Crystal record: CoPt2Si6 (Immm)

This crystal was derived from CoNi2Si6 (Immm; itself made from NiSi2 by substitution) by replacing Ni by Pt.

We optimised the atoms and lattice with plane-wave PBEsol in Quantum ESPRESSO, keeping the symmetry. For comparison we relaxed it with the machine-learned potential MACE-MPA-0.

Computing times, on virtual CPUs of a shared server
Method | k-points | One run
PBEsol (Quantum ESPRESSO) | 8×8×8 | 3.4 min on 8 CPUs
LAK (VASP) | 8×8×8 | not given
MACE-MPA-0 | n/a | under 1 s on 1 CPU
One run is the wall time to compute the 9-atom cell from scratch, at fixed geometry with those k-points, plus any analysis of its bands, orbitals and charges, which differs between methods.

The density of states is a broadened average over interpolated bands, and can be 20% or more from the value at the Fermi level itself. The properties listed below are for a state with no moment on Co.

The crystal is orthorhombic, Immm (No. 71), with a = 3.916 Å, b = 5.691 Å, c = 11.825 Å. Its sites are Si 8l (0, 0.236, 0.1575), 4h (1/2, 0.226, 0); Co 2a (0, 0, 0); Pt 4i (0, 0, 0.3346).

Formation energy (eV/atom): PBEsol gives −0.545, MACE-MPA-0 gives −0.436
Volume per atom (Å³): PBEsol gives 14.64, MACE-MPA-0 gives 15.24
Bulk modulus (GPa): MACE-MPA-0 gives 150
Density of states at E_F (states/eV per atom): PBEsol gives 0.16

It has no band gap in PBEsol.

At 0 K, MACE-MPA-0 finds no imaginary vibration in a supercell of 72 atoms.